CoNi2Si4 (R-3m)

CoNi2Si4 was built from PdNi2Ge4 (R-3m) by replacing Pd by Co, then replacing Ge by Si.

r2SCAN: meta-GGA DFT (VASP), gave the structure
PBEsol: plane-wave DFT (VASP), relaxed for itself
MACE-MPA-0: machine-learned potential, relaxed for itself

Computing times, on virtual CPUs of a shared Intel Xeon server
Method | k-points | One run
r2SCAN (VASP) | 12×12×12 | 2.8 min on 12 CPUs
PBEsol (VASP) | 12×12×12 | 2.1 min on 2 CPUs
MACE-MPA-0 | n/a | under 1 s on 1 CPU
One run is the wall time to compute the 7-atom cell from scratch, at fixed geometry with those k-points, plus any analysis of its bands, orbitals and charges, which differs between methods.

A machine-learned potential finds that this structure, once disturbed, distorts and gains at least 9 meV per atom. The properties listed below are for a state with no moment on Co or Ni. The density of states is a broadened average over interpolated bands, and can be 20% or more from the value at the Fermi level itself.

data_CoNi2Si4
_symmetry_space_group_name_H-M 'R-3m'
_symmetry_Int_Tables_number 166
_cell_length_a 3.575
_cell_length_b 3.575
_cell_length_c 24.068
_cell_angle_alpha 90
_cell_angle_beta 90
_cell_angle_gamma 120
loop_
_atom_site_label
_atom_site_fract_x
_atom_site_fract_y
_atom_site_fract_z
Ni1 0 0 0.0989
Si1 0 0 0.1958
Si2 0 0 0.3791
Co1 0 0 0

Method | Formation energy (eV/atom) | Volume per atom (Å³) | Bulk modulus (GPa) | Density of states at E_F (states/eV per atom)
r2SCAN | −0.315 | 12.69 | n/a | 0.37
PBEsol | −0.457 | 12.63 | n/a | 0.39
MACE-MPA-0 | −0.356 | 13.03 | 149 | n/a

It has no band gap in r2SCAN, and the states at the Fermi level are mainly Co d and Ni d.

At 0 K, MACE-MPA-0 finds it unstable, with imaginary vibration in a supercell of 28 atoms (down to 102i cm⁻¹).